Orthorhombic Nb3VS8 from first principles

Nb3VS8 was built from NbS2 (P63/mmc) by replacing 25% of the Nb by V in an ordered pattern.

How was it computed?
r2SCAN+D3(BJ): meta-GGA DFT (our DFT code), gave the structure
HSE06+D3(BJ): hybrid DFT (our DFT code), at the r2SCAN+D3(BJ) geometry

Computing times, on virtual CPUs of a shared AMD EPYC server
Method | k-points | One run
r2SCAN+D3(BJ) (our DFT code) | 9×9×9 | 3.4 min on 4 CPUs
r2SCAN+D3(BJ) (VASP) | 9×9×9 | not given
HSE06+D3(BJ) (our DFT code) | 9×9×9 | 6.4 min on 16 CPUs
PBEsol+DMFT (w2dynamics) | 10×10×10 | not given
One run is the wall time to compute the 12-atom cell from scratch, at fixed geometry with those k-points, plus any analysis of its bands, orbitals and charges, which differs between methods. DMFT's k-points and times are for primitive cells, which can have fewer atoms, and one run covers its bands and all the iterations of its loop.

r2SCAN+D3(BJ) tends to overstate a metal's moments. The formation energy's elemental references include the S8 molecule. HSE06+D3(BJ) tends to make a metal's bands too wide and its moments too large, so a GGA is often nearer to measurement. The density of states is a broadened average over interpolated bands, and can be 20% or more from the value at the Fermi level itself. The spins were started parallel, and another order may lie lower.

What does the calculation predict?
Formation energy (eV/atom): r2SCAN+D3(BJ) gives −1.244
Spin moment per atom (μB): r2SCAN+D3(BJ) gives 0.29, HSE06+D3(BJ) gives 0.31
Volume per atom (Å³): r2SCAN+D3(BJ) gives 18.93
Density of states within 0.4 eV of E_F (states/eV per atom): r2SCAN+D3(BJ) gives 0.35, HSE06+D3(BJ) gives 0.21

It has no band gap in r2SCAN+D3(BJ), and the states at the Fermi level are mainly Nb d and S p. It has none in HSE06+D3(BJ) either. In VASP, r2SCAN+D3(BJ) gives a spin moment per atom of 0.16 μB and a density of states within 0.4 eV of E_F of 0.48 states/eV per atom. rVV10 in our DFT code disagrees on the density of states within 0.4 eV of E_F, giving 0.60 states/eV per atom. Dynamical mean-field theory (PBEsol+DMFT in w2dynamics; U = 3 eV and J = 0.48 eV on Nb d; U = 4.9 eV and J = 0.64 eV on V d; a static U of 3 eV on S p) describes the paramagnet at 600 K. Such results depend on U and J, and some true Mott insulators stay metals. The paramagnet is a metal whose quasiparticles are damped, so its mass enhancement is rough. It has a mass enhancement of 1.4 and unscreened d moments of up to 0.8 μB.

Where are the atoms?
The crystal is orthorhombic (Imm2). Its primitive cell in extended XYZ format, in Å:
12
Lattice="-3.3091 0 0 0 5.7187 0 1.6545 -2.8593 -12.0036" pbc="T T T"
S -1.655 -1.004 -10.534
S 0 1.945 -10.491
S 0 3.819 -1.431
S -1.655 0.956 -1.439
S 0 3.815 -4.563
S -1.655 0.96 -4.571
S -1.655 -1.004 -7.472
S 0 1.945 -7.515
V -1.655 2.854 -9.003
Nb 0 -0.002 -9.003
Nb -1.655 2.866 -2.998
Nb 0 0.006 -3.003